Relaxed structures: Li2O

In Li2O, a fraction x of the Li atoms was replaced by Na. Every composition used one cell of 12 atoms with 8 of these sites, and the atoms and the lattice relaxed.

Li2O (Fm-3m), relaxed in PBEsol+D3(BJ) (GPAW):
{"group": "Fm-3m", "cell": {"a": 4.571}, "sites": [["Li", "8c", 0.25, 0.25, 0.25], ["O", "4a", 0, 0, 0]]}

Na3Li5O4 (P-43m), unstable to distortion according to a learned potential, relaxed in PBEsol+D3(BJ) (GPAW):
{"group": "P-43m", "cell": {"a": 4.968}, "sites": [["Li", "1a", 0, 0, 0], ["Li", "1b", 0.5, 0.5, 0.5], ["Li", "3d", 0, 0, 0.5], ["Na", "3c", 0, 0.5, 0.5], ["O", "4e", 0.2368, 0.2368, 0.2368]]}

Na5Li3O4 (P-43m), unstable to distortion according to a learned potential, relaxed in PBEsol (VASP):
{"group": "P-43m", "cell": {"a": 5.253}, "sites": [["Li", "3d", 0, 0, 0.5], ["Na", "1a", 0, 0, 0], ["Na", "1b", 0.5, 0.5, 0.5], ["Na", "3c", 0, 0.5, 0.5], ["O", "4e", 0.2432, 0.2432, 0.2432]]}

Na5Li3O4 (P-43m), unstable to distortion according to a learned potential, relaxed in PBEsol+D3(BJ) (GPAW):
{"group": "P-43m", "cell": {"a": 5.184}, "sites": [["Li", "3d", 0, 0, 0.5], ["Na", "1a", 0, 0, 0], ["Na", "1b", 0.5, 0.5, 0.5], ["Na", "3c", 0, 0.5, 0.5], ["O", "4e", 0.2432, 0.2432, 0.2432]]}

Na3LiO2 (Pn-3m), unstable to distortion according to a learned potential, relaxed in PBEsol+D3(BJ) (GPAW):
{"group": "Pn-3m", "origin": 2, "cell": {"a": 5.283}, "sites": [["Li", "2a", 0.25, 0.25, 0.25], ["Na", "6d", 0.25, 0.25, 0.75], ["O", "4b", 0, 0, 0]]}

Na2O (Fm-3m), relaxed in PBEsol+D3(BJ) (GPAW):
{"group": "Fm-3m", "cell": {"a": 5.437}, "sites": [["Na", "8c", 0.25, 0.25, 0.25], ["O", "4a", 0, 0, 0]]}
